Relaxed structures: Nb3Pd

Films of Nb3Pd with (010) faces were cut to different thicknesses. Each has the bulk's composition, and bare surfaces. Indices refer to the conventional cell of the ordered crystal (Cmmm). On the cubic axes of the simpler crystal in which Nb and Pd aren't told apart, (010) is of the type {110}. The in-plane lattice was held at the bulk's, and all atoms relaxed.

Nb3Pd (Cmmm), relaxed in r2SCAN:
{"group": "Cmmm", "cell": {"a": 3.42, "b": 4.406, "c": 9.077}, "sites": [["Nb", "2a", 0, 0, 0], ["Nb", "4l", 0, 0.5, 0.2603], ["Pd", "2d", 0, 0, 0.5]]}

Nb3Pd (Cmmm), relaxed in PBEsol:
{"group": "Cmmm", "cell": {"a": 3.394, "b": 4.371, "c": 8.989}, "sites": [["Nb", "2a", 0, 0, 0], ["Nb", "4l", 0, 0.5, 0.2603], ["Pd", "2d", 0, 0, 0.5]]}

Nb3Pd (Cmmm), relaxed in r2SCAN+SOC:
{"group": "Cmmm", "cell": {"a": 3.42, "b": 4.406, "c": 9.075}, "sites": [["Nb", "2a", 0, 0, 0], ["Nb", "4l", 0, 0.5, 0.2603], ["Pd", "2d", 0, 0, 0.5]]}

The (010) surface of Nb3Pd (Cmmm), 4.4 Å film, relaxed in r2SCAN:
8
Lattice="9.0769 0 0 0 3.4196 0 0 0 15.1856" pbc="T T F"
Nb 0 1.71 6.442
Nb 2.196 0 6.58
Nb 6.88 0 6.58
Pd 4.538 1.71 6.562
Pd 4.538 0 8.623
Nb 2.196 1.71 8.606
Nb 6.88 1.71 8.606
Nb 0 0 8.744

The (010) surface of Nb3Pd (Cmmm), 4.4 Å film, relaxed in PBEsol:
8
Lattice="8.989 0 0 0 3.3941 0 0 0 15.1856" pbc="T T F"
Nb 0 1.697 6.469
Nb 2.193 0 6.583
Nb 6.796 0 6.583
Pd 4.495 1.697 6.565
Pd 4.495 0 8.621
Nb 2.193 1.697 8.603
Nb 6.796 1.697 8.603
Nb 0 0 8.716

The (010) surface of Nb3Pd (Cmmm), 4.4 Å film, relaxed in r2SCAN+SOC:
8
Lattice="9.075 0 0 0 3.4205 0 0 0 15.1856" pbc="T T F"
Nb 0 1.71 6.443
Nb 2.197 0 6.58
Nb 6.878 0 6.58
Pd 4.538 1.71 6.563
Pd 4.538 0 8.623
Nb 2.197 1.71 8.606
Nb 6.878 1.71 8.606
Nb 0 0 8.743

The (010) surface of Nb3Pd (Cmmm), 6.6 Å film, relaxed in r2SCAN:
12
Lattice="9.0769 0 0 0 3.4196 0 0 0 17.3711" pbc="T T F"
Nb 2.259 0 6.527
Nb 6.818 0 6.527
Nb 0 1.71 6.452
Pd 4.538 1.71 6.572
Nb 0 0 8.686
Pd 4.538 0 8.686
Nb 2.317 1.71 8.686
Nb 6.759 1.71 8.686
Nb 2.259 0 10.845
Nb 6.818 0 10.845
Pd 4.538 1.71 10.799
Nb 0 1.71 10.919

The (010) surface of Nb3Pd (Cmmm), 6.6 Å film, relaxed in PBEsol:
12
Lattice="8.989 0 0 0 3.3941 0 0 0 17.3711" pbc="T T F"
Nb 2.243 0 6.542
Nb 6.746 0 6.542
Nb 0 1.697 6.471
Pd 4.495 1.697 6.587
Nb 0 0 8.686
Pd 4.495 0 8.686
Nb 2.294 1.697 8.686
Nb 6.695 1.697 8.686
Nb 2.243 0 10.829
Nb 6.746 0 10.829
Pd 4.495 1.697 10.784
Nb 0 1.697 10.901

The (010) surface of Nb3Pd (Cmmm), 6.6 Å film, relaxed in r2SCAN+SOC:
12
Lattice="9.075 0 0 0 3.4205 0 0 0 17.3711" pbc="T T F"
Nb 2.258 0 6.526
Nb 6.817 0 6.526
Nb 0 1.71 6.451
Pd 4.538 1.71 6.573
Nb 0 0 8.686
Pd 4.538 0 8.686
Nb 2.317 1.71 8.686
Nb 6.758 1.71 8.686
Nb 2.258 0 10.845
Nb 6.817 0 10.845
Pd 4.538 1.71 10.799
Nb 0 1.71 10.92

The (010) surface of Nb3Pd (Cmmm), 8.7 Å film, relaxed in r2SCAN:
16
Lattice="9.0769 0 0 0 3.4196 0 0 0 19.5567" pbc="T T F"
Nb 2.257 0 6.512
Nb 6.82 0 6.512
Nb 0 1.71 6.473
Pd 4.538 1.71 6.58
Nb 2.336 1.71 8.632
Nb 6.741 1.71 8.632
Nb 0 0 8.655
Pd 4.538 0 8.703
Nb 2.336 0 10.925
Nb 6.741 0 10.925
Nb 0 1.71 10.902
Pd 4.538 1.71 10.854
Pd 4.538 0 12.977
Nb 2.257 1.71 13.044
Nb 6.82 1.71 13.044
Nb 0 0 13.084

The (010) surface of Nb3Pd (Cmmm), 8.7 Å film, relaxed in PBEsol:
16
Lattice="8.989 0 0 0 3.3941 0 0 0 19.5567" pbc="T T F"
Nb 2.241 0 6.527
Nb 6.748 0 6.527
Nb 0 1.697 6.495
Pd 4.495 1.697 6.605
Nb 2.311 1.697 8.645
Nb 6.678 1.697 8.645
Nb 0 0 8.662
Pd 4.495 0 8.715
Pd 4.495 1.697 10.841
Nb 2.311 0 10.912
Nb 6.678 0 10.912
Nb 0 1.697 10.895
Pd 4.495 0 12.951
Nb 2.241 1.697 13.029
Nb 6.748 1.697 13.029
Nb 0 0 13.062

The (010) surface of Nb3Pd (Cmmm), 8.7 Å film, relaxed in r2SCAN+SOC:
16
Lattice="9.075 0 0 0 3.4205 0 0 0 19.5567" pbc="T T F"
Nb 2.257 0 6.512
Nb 6.818 0 6.512
Nb 0 1.71 6.473
Pd 4.538 1.71 6.582
Nb 2.335 1.71 8.632
Nb 6.74 1.71 8.632
Nb 0 0 8.655
Pd 4.538 0 8.703
Nb 2.335 0 10.925
Nb 6.74 0 10.925
Nb 0 1.71 10.902
Pd 4.538 1.71 10.853
Pd 4.538 0 12.975
Nb 2.257 1.71 13.045
Nb 6.818 1.71 13.045
Nb 0 0 13.084
